Relaxed structures: TiCrCSi

In TiCrCSi, every Ti atom was replaced by V, Zr or Hf. Each began in the structure of TiCrCSi, and the atoms and the lattice relaxed within its symmetry.

TiCrCSi (R3m), unstable to distortion according to a learned potential, relaxed in PBEsol (VASP):
{"group": "R3m", "cell": {"a": 2.926, "c": 18.743}, "sites": [["C", "3a", 0, 0, 0.756], ["Cr", "3a", 0, 0, 0.475], ["Si", "3a", 0, 0, 0.2437], ["Ti", "3a", 0, 0, 0.0253]]}

ZrCrCSi (R3m), unstable to distortion according to a learned potential, relaxed in PBEsol (VASP):
{"group": "R3m", "cell": {"a": 3.102, "c": 18.853}, "sites": [["C", "3a", 0, 0, 0.2371], ["Cr", "3a", 0, 0, 0.5234], ["Si", "3a", 0, 0, 0.763], ["Zr", "3a", 0, 0, 0.9765]]}

ZrCrCSi (R3m), held on the lattice of TiCrCSi, relaxed in PBEsol (VASP):
{"group": "R3m", "cell": {"a": 2.926, "c": 18.743}, "sites": [["C", "3a", 0, 0, 0.763], ["Cr", "3a", 0, 0, 0.4781], ["Si", "3a", 0, 0, 0.2378], ["Zr", "3a", 0, 0, 0.0211]]}
